Relaxed structures from a DFT study of interstitial Cl in TiO2 (I41/amd)

They can include metastable forms and reference structures, such as a clean host or a free molecule. Learned potentials proposed many of the starting structures, and made any amorphous part.

A periodic cell (ClO96Ti48, charge +5), relaxed in r2SCAN:
145
Lattice="0 -7.5551 9.58 0 7.5551 9.58 -11.3326 -7.5551 0" pbc="T T T"
Ti -11.129 -8.353 1.215
Ti -7.649 -4.718 1.172
O -3.571 -2.834 1.167
O -1.891 -1.299 1.432
O -5.724 -4.663 1.578
O -3.734 -4.825 3.136
O -3.732 -0.841 3.136
O -0.05 -0.85 3.13
O -7.556 -4.719 3.179
Ti -9.418 -8.495 3.633
Ti -9.455 -4.73 3.598
Ti -5.701 -4.724 3.637
Ti -1.895 -0.917 3.745
O -9.447 -6.612 3.995
O -5.668 -6.608 3.996
O -5.589 -2.832 3.983
O -1.893 -2.833 3.994
O -1.885 0.964 4.008
O -9.454 -8.495 5.569
O -9.427 -4.722 5.569
O -5.661 -4.726 5.572
O -1.89 -4.736 5.607
O -5.662 -0.941 5.573
O -1.893 -0.929 5.606
O -1.889 2.848 5.568
Ti -9.344 -2.831 5.926
Ti -9.478 -10.388 5.97
Ti -9.429 -6.593 5.986
Ti -5.681 -6.629 5.988
Ti -5.634 -2.833 5.975
Ti -1.89 -2.833 6.016
Ti -1.889 1.017 6.004
O -11.291 -2.832 6.313
O -7.555 -6.611 6.394
O -3.776 -6.625 6.4
O -7.513 -2.834 6.368
O -3.763 -2.833 6.386
O -0.018 -2.832 6.384
O -3.776 0.96 6.401
O -0.002 0.957 6.398
O -1.887 4.719 7.847
O -9.402 -2.832 7.938
O -9.466 -10.39 7.956
O -5.659 -6.659 7.982
O -1.89 -6.715 7.98
O -9.45 -6.572 7.98
O -5.645 -2.833 7.96
O -1.89 -2.835 7.973
O -5.659 0.987 7.982
O -1.889 1.044 7.98
Ti -11.267 -2.833 8.167
Ti -11.328 -6.608 8.346
Ti -3.78 -6.615 8.349
Ti -3.778 0.948 8.35
Ti -11.331 -10.39 8.366
Ti -7.595 -10.389 8.375
Ti -7.555 -6.612 8.383
Ti -7.517 -2.832 8.379
Ti -3.78 -2.832 8.367
Ti -7.554 0.945 8.383
O -7.592 -8.502 8.779
O -7.518 -4.721 8.778
O -3.771 -4.748 8.772
O -0.01 -4.745 8.774
O -11.29 -4.635 8.85
O -7.519 -0.944 8.78
O -3.768 -0.922 8.773
O -0.007 -0.923 8.773
O -3.816 -8.602 8.864
O -11.293 -1.033 8.851
O -3.814 2.931 8.863
O -11.319 -10.389 10.348
O -3.795 -2.836 10.348
O -7.623 -10.387 10.357
O -7.557 -6.611 10.366
O -3.693 -6.6 10.379
O -0.085 -6.601 10.38
O -7.495 -2.833 10.358
O -7.556 0.946 10.368
O -3.7 0.929 10.381
O -0.089 0.933 10.378
Cl -1.907 4.721 10.472
Ti -7.651 -8.5 10.749
Ti -7.467 -4.72 10.748
O -0.211 4.721 10.689
Ti -3.99 -8.347 10.803
Ti -11.128 -4.871 10.792
Ti -3.758 -4.687 10.772
Ti -0.023 -4.687 10.771
Ti -3.759 -0.984 10.774
Ti -0.023 -0.982 10.771
Ti -7.469 -0.943 10.751
Ti -3.99 2.678 10.801
O -1.892 3.183 11.012
O -9.475 -12.313 11.175
O -5.726 -8.551 11.16
O -9.475 -8.46 11.176
O -5.64 -4.763 11.173
O -9.391 -4.672 11.155
O -1.891 -4.686 11.17
O -9.393 -1.001 11.155
O -1.891 -0.982 11.171
O -5.641 -0.912 11.174
O -0.051 2.74 12.71
O -7.559 -8.503 12.76
O -7.558 -4.719 12.758
O -3.776 -4.72 12.752
O -0.005 -4.718 12.753
O -7.561 -0.944 12.758
O -3.777 -0.946 12.754
O -0.006 -0.949 12.753
Ti -9.461 -8.488 13.179
Ti -5.712 -8.495 13.215
Ti -9.409 -4.725 13.21
Ti -5.657 -4.733 13.174
Ti -1.889 -4.711 13.153
Ti -1.893 -0.954 13.154
Ti -5.663 -0.934 13.174
Ti -1.888 2.806 13.325
O -1.889 -2.833 13.538
O -9.428 -10.387 13.554
O -9.448 -6.606 13.574
O -5.668 -6.613 13.575
O -9.523 -2.832 13.559
O -5.686 -2.834 13.55
O -1.888 0.925 13.588
O -9.427 -8.495 15.149
O -9.452 -4.724 15.149
O -5.685 -4.724 15.147
O -1.889 -0.959 15.149
O -5.686 -0.943 15.147
Ti -5.769 -2.833 15.502
Ti -1.885 -2.833 15.511
Ti -9.43 -6.623 15.569
Ti -5.681 -6.594 15.57
Ti -1.889 0.872 15.584
O -7.599 -2.831 15.944
O -3.817 -2.832 15.888
O -7.555 -6.609 15.975
O -0.003 0.933 15.979
O -5.71 -2.835 17.511
O -9.45 -6.65 17.56
Ti -3.845 -2.833 17.736
Ti -11.331 -6.616 17.928
O -7.59 -4.72 18.36

A periodic cell (ClO48Ti24, charge +5), relaxed in r2SCAN:
73
Lattice="0 0 9.58 -7.5551 7.5551 0 -9.4438 -1.8888 4.79" pbc="T T T"
Ti -3.991 2.834 1.13
Ti -7.532 6.373 1.279
O -5.74 2.843 1.57
O -9.406 6.705 1.56
O -3.728 2.786 3.042
O -7.59 2.671 3.193
O -7.545 6.428 3.186
O -11.306 6.622 3.162
Ti -9.434 6.703 3.503
Ti -5.613 -0.974 3.577
Ti -5.653 2.75 3.58
Ti -9.451 2.942 3.627
O -1.828 0.976 3.91
O -9.477 4.738 3.905
O -5.641 0.906 3.986
O -5.643 4.628 3.981
O -13.155 4.709 3.99
O -9.614 0.583 4.343
Cl -10.451 -0.131 5.451
O -5.576 2.794 5.545
O -9.543 2.914 5.541
O -9.392 6.657 5.498
O -5.835 -0.945 5.554
O -13.162 2.809 5.581
Ti -1.992 0.96 5.928
Ti -9.525 4.876 5.878
Ti -5.701 0.915 5.971
Ti -5.637 4.642 5.975
Ti -13.229 4.73 5.951
O -9.417 -0.782 6.247
O -11.135 0.946 6.219
O -3.814 0.895 6.331
O -7.569 4.581 6.415
O -15.118 4.662 6.365
O -11.338 4.893 6.367
O -7.523 1.303 6.57
Ti -8.821 2.508 7.203
O -1.872 0.911 7.84
O -9.435 4.353 7.845
O -5.603 0.702 7.987
O -13.211 4.702 7.954
O -5.659 4.742 7.996
O -9.451 1.145 8.213
Ti -3.739 0.911 8.348
Ti -15.09 4.563 8.349
Ti -11.37 4.732 8.357
Ti -7.444 4.746 8.376
Ti -7.378 0.682 8.47
Ti -11.378 0.981 8.512
O -7.603 -1.083 8.749
O -7.535 2.797 8.712
O -3.805 2.799 8.735
O -11.417 2.847 8.776
O -11.158 6.574 8.769
O -7.593 6.635 8.854
O -3.761 0.944 10.326
O -15.1 4.629 10.349
O -11.428 0.946 10.365
O -7.465 0.86 10.356
O -7.614 4.626 10.363
O -11.267 4.717 10.362
Ti -7.434 -1.091 10.734
Ti -11.289 6.612 10.738
Ti -7.659 2.698 10.794
Ti -11.366 2.892 10.784
O -9.416 -1.027 11.011
O -5.618 -1.012 11.144
O -9.47 2.737 11.188
O -13.214 2.854 11.211
O -7.543 -0.973 12.703
Ti -9.385 -1.153 12.798
O -11.299 2.733 12.781
Ti -13.161 2.813 13.184

A periodic cell (ClO96Ti48, charge +5), relaxed in r2SCAN:
145
Lattice="0 -7.5551 9.58 0 7.5551 9.58 -11.3326 -7.5551 0" pbc="T T T"
O -3.757 -2.813 0.79
Ti -7.53 -4.682 1.217
O -0.007 1.113 1.5
O -5.671 -4.674 1.615
O -1.876 -0.878 1.611
O -7.492 -4.922 3.239
O -3.758 -4.763 3.174
O -0.007 -1.133 3.232
O -3.772 -0.979 3.183
Ti -9.421 -8.587 3.619
Ti -5.594 -4.747 3.621
Ti -5.631 -0.969 3.594
Ti -1.91 -0.988 3.61
Ti -9.248 -4.938 3.747
O -9.555 -6.705 4.025
O -5.6 -6.651 4.007
O -5.686 -2.855 3.99
O -1.937 -2.869 4.017
O -1.839 0.909 4.005
O -9.461 -8.55 5.633
O -1.875 -4.77 5.564
O -9.352 -4.745 5.614
O -5.67 -4.742 5.584
O -5.665 -0.966 5.569
O -1.881 -0.985 5.605
O -1.982 2.818 5.627
Ti -9.467 -10.448 6.049
Ti -5.716 -6.643 5.958
Ti -5.671 -2.854 5.984
Ti -1.907 -2.895 5.989
Ti -9.422 -2.835 6.001
Ti -5.641 0.913 5.967
Ti -1.924 0.852 6.011
Ti -9.448 -6.708 6.057
O -7.572 -6.647 6.39
O -3.822 -6.649 6.35
O -3.771 -2.857 6.407
O -0.018 -2.868 6.427
O -7.547 -2.843 6.393
O -3.788 0.899 6.392
O -0.019 1.006 6.374
O -0.011 4.734 6.354
O -1.894 -6.656 7.856
O -9.462 -2.762 7.939
O -9.502 -10.491 8.039
O -9.465 -6.592 7.976
O -5.684 -6.6 7.977
O -1.876 -2.91 8.005
O -5.671 -2.818 7.987
O -5.682 0.974 7.978
O -1.905 0.96 7.975
O -1.897 4.828 7.951
Ti -3.814 -6.614 8.347
Ti -0.026 1.096 8.292
Ti -0.018 4.75 8.303
Ti -7.556 -10.387 8.394
Ti -7.552 -6.59 8.39
Ti -7.534 -2.8 8.38
Ti -3.775 -2.829 8.379
Ti -0.033 -2.654 8.392
Ti -7.543 0.977 8.394
Ti -3.807 0.963 8.395
O -0.032 -0.862 8.705
O -0.037 2.914 8.742
O -7.608 -8.491 8.773
O -3.811 -8.478 8.79
O -7.596 -4.697 8.774
O -3.785 -4.728 8.767
O -7.585 -0.903 8.789
O -3.773 -0.942 8.777
O -3.762 2.856 8.777
O -11.313 -0.865 8.888
O -0.204 -5.098 9.147
O -11.235 -6.528 10.318
Cl -1.037 -5.791 10.254
O -0.095 -2.723 10.327
O -7.469 -10.361 10.371
O -7.625 -6.597 10.359
O -3.718 -6.581 10.352
O -7.58 -2.803 10.362
O -3.729 -2.836 10.379
O -7.647 0.984 10.384
O -3.841 0.964 10.351
O -0.024 4.715 10.355
Ti -7.538 -8.487 10.736
Ti -7.64 -4.692 10.741
Ti -3.977 -4.704 10.738
Ti -3.825 -0.927 10.739
Ti -0.07 -0.766 10.688
Ti -3.788 -8.483 10.763
Ti -7.57 -0.911 10.768
Ti -3.796 2.852 10.755
Ti -0.037 2.859 10.803
Ti -11.328 -1.116 10.902
O -1.708 -4.704 11.028
O -5.724 -4.712 11.141
O -1.894 -0.783 11.139
O -9.472 -8.65 11.187
O -5.661 -8.443 11.174
O -9.464 -4.65 11.184
O -9.468 -0.916 11.215
O -5.69 -0.924 11.165
O -1.892 2.814 11.161
O -9.398 -11.903 11.379
Ti -10.703 -10.729 11.986
O -0.003 -1.31 12.643
O -3.721 -4.758 12.656
O -3.785 -0.989 12.727
O -0.002 2.87 12.746
O -7.543 -8.466 12.753
O -7.552 -4.766 12.759
O -7.564 -0.95 12.774
O -0.018 -4.522 13.02
Ti -1.958 -0.973 13.122
Ti -9.337 -8.444 13.164
Ti -9.431 -4.702 13.156
Ti -5.679 -4.742 13.193
Ti -5.683 -0.976 13.172
Ti -1.882 2.815 13.155
Ti -1.929 -4.753 13.371
O -9.44 -10.417 13.501
O -9.513 -6.62 13.512
O -1.833 0.905 13.51
O -5.62 -6.625 13.573
O -9.401 -2.867 13.618
O -5.647 -2.863 13.563
O -1.98 -2.855 13.551
O -9.358 -8.528 15.111
O -9.473 -4.758 15.145
O -5.667 -4.74 15.139
O -1.959 -0.97 15.101
O -5.726 -0.981 15.151
Ti -9.34 -6.615 15.498
Ti -2.006 0.916 15.483
Ti -5.698 -2.85 15.571
Ti -1.953 -2.79 15.574
O -11.325 -6.809 15.779
O -7.537 -6.628 15.955
O -7.588 -2.881 16.006
O -3.81 -2.836 15.978
O -9.468 -6.512 17.477
Ti -11.307 -6.833 17.575
O -5.682 -2.825 17.559
Ti -3.807 -2.816 17.966
O -7.561 -4.71 18.405

A periodic cell (ClO48Ti24, charge +5), relaxed in HSE06:
73
Lattice="0 0 9.58 -7.5551 7.5551 0 -9.4438 -1.8888 4.79" pbc="T T T"
Ti -3.8 2.837 1.122
Ti -7.534 6.359 1.183
O -5.688 2.775 1.565
O -9.42 6.561 1.64
O -7.587 2.694 3.12
O -3.852 2.902 3.132
O -11.393 6.543 3.143
O -7.494 6.744 3.264
Ti -5.726 2.73 3.549
Ti -9.481 2.914 3.508
Ti -5.691 -1.005 3.58
Ti -9.648 6.584 3.552
O -2.074 0.959 3.907
O -9.394 4.718 3.918
O -5.653 0.907 3.974
O -5.738 4.638 3.955
O -13.199 4.705 3.968
O -9.465 0.74 4.155
O -5.766 -0.969 5.524
O -13.205 2.816 5.51
O -5.676 2.834 5.537
O -9.446 2.912 5.522
O -9.486 6.632 5.497
Ti -5.687 0.909 5.909
Ti -2.033 0.997 5.88
Ti -9.482 1.185 5.934
Ti -13.179 4.684 5.914
Ti -5.636 4.669 5.968
Ti -9.445 4.836 5.957
O -3.827 0.936 6.343
O -11.328 1.016 6.421
O -7.568 1.087 6.368
O -15.101 4.571 6.393
O -11.313 4.745 6.351
O -7.532 4.835 6.376
O -9.416 -0.942 6.524
O -5.641 0.891 7.932
O -1.92 0.927 7.865
O -13.157 4.698 7.931
O -9.406 4.812 7.911
O -5.666 4.785 7.921
Cl -9.256 -0.942 8.022
O -9.394 0.841 8.032
O -7.746 -0.937 8.314
Ti -7.384 1.232 8.27
Ti -14.908 4.448 8.313
Ti -11.263 4.737 8.345
Ti -7.523 4.82 8.283
Ti -3.759 0.945 8.361
Ti -11.543 1.034 8.353
O -11.258 2.849 8.746
O -3.809 2.825 8.747
O -7.536 2.949 8.711
O -11.314 6.612 8.766
O -7.547 6.773 8.95
O -7.514 0.883 10.177
O -15.022 4.796 10.2
O -3.705 0.947 10.312
O -11.414 0.955 10.303
O -11.308 4.718 10.311
O -7.58 4.647 10.356
Ti -11.335 2.854 10.725
Ti -11.298 6.608 10.686
Ti -7.441 -0.979 10.816
Ti -7.555 2.712 10.774
O -9.464 -0.912 11.066
O -5.63 -0.911 11.12
O -9.446 2.782 11.159
O -13.221 2.856 11.152
O -7.555 -0.995 12.645
O -11.317 2.787 12.719
Ti -9.522 -0.937 12.882
Ti -13.205 2.811 13.126

A periodic cell (ClO48Ti24, charge +4, net moment 1 μB), relaxed in HSE06:
73
Lattice="0 0 9.58 -7.5551 7.5551 0 -9.4438 -1.8888 4.79" pbc="T T T"
Ti -3.874 2.807 1.176
Ti -7.711 6.451 1.209
O -5.698 2.84 1.62
O -9.474 6.668 1.583
O -7.538 6.534 3.135
O -7.572 2.772 3.168
O -3.789 2.822 3.176
O -11.318 6.611 3.152
Ti -5.624 -0.94 3.491
Ti -5.686 2.833 3.574
Ti -9.458 2.862 3.562
Ti -9.446 6.621 3.602
O -5.606 0.916 4.03
O -1.835 0.964 3.987
O -9.434 4.723 3.994
O -5.667 4.709 4.001
O -13.168 4.772 4.035
O -9.518 0.889 4.063
O -9.449 6.634 5.542
O -13.26 2.826 5.568
O -9.409 2.88 5.574
O -5.729 2.85 5.581
O -5.752 -0.925 5.738
Cl -7.619 -0.89 5.796
O -9.305 -0.919 5.878
Ti -1.859 0.978 5.924
Ti -9.676 1.139 5.985
Ti -5.465 1.069 5.97
Ti -13.052 4.599 5.981
Ti -5.648 4.73 5.999
Ti -9.384 4.794 5.981
O -7.569 0.701 6.123
O -15.116 4.82 6.257
O -11.408 0.969 6.381
O -3.729 0.974 6.371
O -11.286 4.724 6.386
O -7.543 4.773 6.41
O -9.4 1.049 7.887
O -5.723 1.011 7.878
O -13.238 4.673 7.915
O -1.909 0.946 7.95
O -9.435 4.768 7.962
O -5.666 4.779 7.955
Ti -11.379 0.976 8.403
Ti -3.781 0.964 8.399
Ti -15.099 4.693 8.428
Ti -11.317 4.729 8.392
Ti -7.55 4.742 8.354
Ti -7.571 0.985 8.478
O -7.558 -0.942 8.767
O -11.33 2.849 8.792
O -7.546 2.867 8.79
O -3.806 2.85 8.787
O -11.373 6.626 8.778
O -7.585 6.686 8.865
O -7.576 0.948 10.329
O -11.34 0.961 10.339
O -3.815 0.955 10.332
O -15.102 4.726 10.33
O -11.328 4.736 10.346
O -7.564 4.699 10.377
Ti -7.526 -0.969 10.748
Ti -11.343 6.605 10.725
Ti -7.59 2.822 10.795
Ti -11.341 2.851 10.771
O -9.451 -0.93 11.171
O -5.655 -0.931 11.17
O -13.226 2.84 11.186
O -9.452 2.847 11.193
O -7.55 -0.937 12.666
O -11.339 2.835 12.75
Ti -9.491 -0.929 13.035
Ti -13.223 2.846 13.147

A periodic cell (ClO48Ti24, charge +3), relaxed in HSE06:
73
Lattice="0 0 9.58 -7.5551 7.5551 0 -9.4438 -1.8888 4.79" pbc="T T T"
Ti -3.879 2.824 1.168
Ti -7.606 6.392 1.229
O -5.699 2.861 1.613
O -9.444 6.669 1.588
O -11.316 6.611 3.148
O -7.577 2.782 3.166
O -3.788 2.842 3.173
O -7.551 6.561 3.167
Ti -5.627 -0.943 3.546
Ti -9.465 2.877 3.549
Ti -5.684 2.839 3.586
Ti -9.44 6.633 3.572
O -5.594 0.943 3.987
O -1.834 0.974 3.992
O -13.216 4.74 4.016
O -9.443 4.739 3.984
O -5.669 4.711 4.01
O -9.535 0.911 4.061
O -13.192 2.817 5.546
O -9.456 6.648 5.543
O -5.587 -0.924 5.609
O -5.717 2.838 5.569
O -9.449 2.917 5.567
O -9.348 -0.891 5.86
Cl -7.715 -0.768 5.945
Ti -5.439 1.006 5.93
Ti -1.838 0.984 5.936
O -7.591 0.848 6.041
Ti -9.699 1.196 5.974
Ti -13.14 4.634 5.975
Ti -5.661 4.713 5.994
Ti -9.434 4.825 5.984
O -11.414 0.953 6.378
O -3.707 1.014 6.376
O -15.117 4.59 6.357
O -11.312 4.717 6.398
O -7.56 4.762 6.408
O -5.731 0.951 7.849
O -9.394 1.037 7.873
O -13.225 4.719 7.936
O -1.9 0.935 7.964
O -9.439 4.783 7.957
O -5.675 4.758 7.956
Ti -7.563 4.735 8.34
Ti -11.377 0.979 8.4
Ti -3.784 0.957 8.399
Ti -15.098 4.687 8.384
Ti -11.335 4.739 8.373
Ti -7.563 0.972 8.483
O -7.565 -0.959 8.804
O -3.832 2.837 8.779
O -11.328 2.852 8.785
O -7.537 2.851 8.781
O -11.362 6.627 8.782
O -7.544 6.677 8.888
O -7.562 0.939 10.331
O -11.322 0.966 10.332
O -3.816 0.956 10.33
O -11.317 4.736 10.35
O -15.102 4.707 10.355
O -7.638 4.66 10.364
Ti -11.311 6.605 10.745
Ti -7.485 -1.016 10.763
Ti -7.594 2.794 10.795
Ti -11.356 2.864 10.764
O -9.437 -0.935 11.194
O -5.647 -0.946 11.174
O -13.227 2.826 11.177
O -9.458 2.823 11.193
O -7.54 -0.923 12.707
O -11.345 2.844 12.738
Ti -9.475 -0.928 13.052
Ti -13.229 2.846 13.148

A periodic cell (ClO48Ti24, charge +2, net moment 1 μB), relaxed in HSE06:
73
Lattice="0 0 9.58 -7.5551 7.5551 0 -9.4438 -1.8888 4.79" pbc="T T T"
Ti -3.75 2.864 1.205
Ti -7.31 6.697 1.163
O -9.447 6.614 1.38
O -5.639 2.748 1.623
O -7.567 2.82 3.147
O -11.303 6.609 3.09
O -7.584 6.598 3.09
O -3.773 2.858 3.181
Ti -5.691 -0.942 3.625
Ti -9.444 2.806 3.62
Ti -5.667 2.821 3.597
Ti -9.45 6.634 3.686
O -9.454 0.943 4.002
O -5.657 0.941 4.009
O -1.887 0.937 3.998
O -13.181 4.721 4.003
O -5.687 4.718 4.002
O -9.435 4.706 4.095
O -9.436 -0.93 5.568
O -5.626 -0.94 5.555
O -13.239 2.838 5.57
O -9.442 2.811 5.58
O -5.702 2.823 5.561
O -9.459 6.62 5.562
Ti -9.433 0.948 6.007
Ti -5.677 0.947 5.988
Ti -1.928 0.955 6.001
Ti -13.131 4.725 5.965
Ti -9.415 4.687 6.012
Ti -5.682 4.693 5.974
O -11.335 0.94 6.404
O -7.554 0.931 6.399
O -3.787 0.965 6.402
O -11.318 4.724 6.417
O -7.548 4.726 6.412
O -15.028 4.834 6.397
O -9.443 0.935 7.953
O -5.671 0.938 7.961
O -1.9 0.924 7.957
O -13.222 4.685 7.959
O -9.436 4.721 7.983
O -5.655 4.727 7.951
Ti -7.558 0.944 8.367
Ti -11.333 0.954 8.365
Ti -3.783 0.958 8.365
Ti -15.09 4.713 8.416
Ti -11.353 4.715 8.384
Ti -7.527 4.716 8.375
O -7.578 -0.956 8.805
O -11.299 2.827 8.806
O -7.552 2.828 8.798
O -3.763 2.835 8.803
O -11.366 6.61 8.801
O -7.536 6.61 8.803
O -7.585 0.93 10.349
O -11.355 0.925 10.354
O -3.788 0.962 10.356
O -15.11 4.715 10.355
O -11.657 4.71 10.361
O -7.239 4.713 10.361
Ti -11.576 6.72 10.737
Ti -7.649 -0.963 10.764
Ti -7.457 2.747 10.767
Ti -11.428 2.759 10.773
Cl -9.45 4.942 10.943
O -9.445 2.852 11.122
O -9.467 -0.937 11.197
O -5.753 -0.844 11.193
O -13.25 2.746 11.193
O -11.325 2.831 12.725
O -7.567 -0.971 12.768
Ti -9.456 -0.943 13.168
Ti -13.229 2.822 13.177

A periodic cell (ClO48Ti24, charge +1), relaxed in HSE06:
73
Lattice="0 0 9.58 -7.5551 7.5551 0 -9.4438 -1.8888 4.79" pbc="T T T"
Ti -3.761 2.834 1.205
Ti -7.349 6.64 1.16
O -9.448 7.018 1.513
O -5.649 2.739 1.639
O -7.574 2.809 3.145
O -11.33 6.581 3.127
O -7.566 6.579 3.132
O -3.772 2.826 3.181
Ti -5.68 -0.964 3.625
Ti -9.445 2.827 3.621
Ti -5.671 2.8 3.591
Ti -9.451 6.613 3.697
O -9.459 0.943 3.984
O -5.665 0.925 4.009
O -1.893 0.928 4.028
O -13.199 4.7 3.994
O -5.669 4.702 3.994
O -9.435 4.691 4.131
O -9.331 -0.936 5.544
O -5.639 -0.957 5.553
O -13.235 2.814 5.568
O -9.45 2.795 5.585
O -5.702 2.808 5.558
O -9.455 6.614 5.58
Ti -9.428 0.925 5.991
Ti -5.676 0.937 5.988
Ti -1.919 0.978 6.007
Ti -13.142 4.7 5.963
Ti -9.418 4.683 6.046
Ti -5.678 4.689 5.97
O -11.337 0.883 6.389
O -7.547 0.941 6.399
O -3.783 0.964 6.4
O -11.328 4.713 6.399
O -7.544 4.71 6.399
O -15.064 4.8 6.384
O -9.444 0.888 7.939
O -13.24 4.683 7.924
O -5.645 4.718 7.928
O -5.668 0.905 7.959
O -1.895 0.934 7.967
O -9.439 4.692 8.006
Ti -11.328 0.927 8.369
Ti -7.564 0.93 8.372
Ti -3.783 0.936 8.372
Ti -15.113 4.698 8.418
Ti -11.377 4.679 8.396
Ti -7.513 4.688 8.39
O -7.565 -0.966 8.809
O -11.278 2.794 8.759
O -7.576 2.794 8.76
O -3.757 2.82 8.8
O -11.306 6.596 8.818
O -7.586 6.598 8.817
O -3.892 0.951 10.337
O -11.769 4.644 10.258
O -7.132 4.649 10.259
O -11.302 0.94 10.354
O -7.619 0.944 10.353
O -15.107 4.703 10.352
Ti -11.412 2.836 10.748
Ti -11.541 6.674 10.739
Ti -7.64 -0.94 10.76
Ti -7.479 2.825 10.752
O -9.44 3.107 11.137
Cl -9.447 5.312 11.071
O -9.458 -0.953 11.193
O -5.729 -0.863 11.187
O -13.24 2.704 11.194
O -11.32 2.827 12.712
O -7.563 -0.986 12.753
Ti -9.443 -0.946 13.177
Ti -13.219 2.798 13.165

A periodic cell (ClO48Ti24, net moment 1 μB), relaxed in HSE06:
73
Lattice="0 0 9.58 -7.5551 7.5551 0 -9.4438 -1.8888 4.79" pbc="T T T"
Ti -3.788 2.855 1.226
Ti -7.534 6.656 1.201
O -5.678 2.872 1.641
O -9.455 6.634 1.611
O -7.56 2.83 3.191
O -3.8 2.799 3.195
O -11.348 6.62 3.193
O -7.558 6.61 3.196
Ti -5.661 -0.919 3.618
Ti -9.445 2.818 3.596
Ti -5.667 2.837 3.615
Ti -9.459 6.623 3.578
O -9.418 0.952 4.038
O -5.649 0.966 4.037
O -1.886 0.966 4.016
O -13.251 4.741 4.025
O -9.445 4.719 4.032
O -5.677 4.727 4.034
O -9.468 2.835 5.534
O -9.468 6.635 5.51
O -9.53 -0.907 5.622
O -5.698 -0.924 5.592
O -13.227 2.864 5.591
O -5.683 2.85 5.593
Ti -9.464 0.971 6.011
Ti -5.681 0.968 6.009
Ti -1.903 0.95 6.024
Ti -9.457 4.719 5.972
Ti -5.676 4.744 5.996
Ti -13.231 4.752 5.996
O -7.584 0.944 6.42
O -3.787 0.926 6.438
O -11.347 1.008 6.448
O -11.347 4.778 6.431
O -7.566 4.761 6.436
O -15.11 4.756 6.451
O -9.47 3.88 7.877
O -9.453 1.005 8.007
O -5.697 1.025 7.95
O -1.904 1.01 8.01
O -13.244 4.668 7.978
O -5.659 4.674 7.976
Cl -9.439 5.959 8.206
Ti -11.355 0.92 8.404
Ti -7.57 0.926 8.399
Ti -3.837 0.963 8.422
Ti -11.427 4.624 8.412
Ti -7.476 4.62 8.412
Ti -15.145 4.724 8.41
O -7.539 -0.934 8.812
O -3.815 2.855 8.84
O -11.542 2.794 8.864
O -7.39 2.804 8.861
O -11.711 6.692 8.893
O -7.166 6.697 8.903
O -11.279 4.72 10.344
O -7.626 4.727 10.346
O -11.321 0.934 10.403
O -7.601 0.942 10.384
O -3.748 0.982 10.409
O -15.119 4.735 10.381
Ti -7.565 -0.923 10.809
Ti -11.355 2.824 10.809
Ti -7.565 2.839 10.813
Ti -11.373 6.639 10.777
O -9.453 -1.001 11.244
O -5.682 -0.959 11.231
O -9.458 2.826 11.202
O -13.234 2.871 11.225
O -7.538 -0.808 12.758
O -11.345 2.825 12.78
Ti -9.398 -0.934 13.21
Ti -13.214 2.844 13.207

A periodic cell (ClO48Ti24, charge -1), relaxed in HSE06:
73
Lattice="0 0 9.58 -7.5551 7.5551 0 -9.4438 -1.8888 4.79" pbc="T T T"
Ti -3.778 2.85 1.221
Ti -7.531 6.641 1.21
O -5.67 2.855 1.632
O -9.449 6.624 1.697
O -7.556 2.83 3.176
O -3.796 2.808 3.198
O -11.353 6.61 3.209
O -7.529 6.613 3.212
Ti -5.643 -0.93 3.623
Ti -9.463 2.808 3.57
Ti -5.672 2.844 3.611
Ti -9.429 6.593 3.616
O -9.387 0.929 4.023
O -5.646 0.97 4.04
O -1.897 0.95 4.027
O -13.262 4.734 4.019
O -9.44 4.698 4.011
O -5.675 4.722 4.035
O -9.483 2.801 5.485
O -9.573 -0.928 5.6
O -5.72 -0.926 5.591
O -13.216 2.867 5.593
O -5.714 2.855 5.594
O -9.465 6.615 5.569
Ti -9.476 0.947 5.994
Ti -1.915 0.93 6.031
Ti -5.699 0.965 6.004
Ti -13.227 4.747 6.027
Ti -9.461 4.658 6.004
Ti -5.687 4.744 6.022
O -7.598 0.933 6.414
O -3.812 0.899 6.431
O -11.346 1.017 6.443
O -7.578 4.842 6.428
O -11.337 4.854 6.425
O -15.106 4.771 6.455
O -9.464 3.868 7.737
O -5.711 1.069 7.946
O -9.457 0.934 7.999
O -1.913 1.135 7.953
O -13.208 4.628 7.961
O -5.689 4.646 7.963
Ti -11.348 0.915 8.42
Ti -7.583 0.937 8.401
Ti -3.848 0.956 8.411
Ti -11.268 4.642 8.376
Ti -7.63 4.65 8.379
Ti -15.084 4.719 8.413
Cl -9.442 6.118 8.509
O -7.505 -0.934 8.81
O -11.472 2.802 8.858
O -7.465 2.815 8.857
O -3.85 2.854 8.851
O -11.789 6.703 8.888
O -7.089 6.69 8.902
O -11.338 0.935 10.39
O -7.597 0.941 10.378
O -3.699 0.972 10.399
O -15.079 4.738 10.381
O -11.279 4.727 10.357
O -7.618 4.731 10.363
Ti -7.554 -0.926 10.803
Ti -11.363 2.832 10.798
Ti -7.563 2.852 10.799
Ti -11.364 6.626 10.779
O -9.441 -1.028 11.229
O -5.667 -0.941 11.237
O -9.461 2.817 11.18
O -13.243 2.866 11.22
O -7.532 -0.8 12.744
O -11.357 2.806 12.769
Ti -9.388 -0.955 13.185
Ti -13.27 2.845 13.199
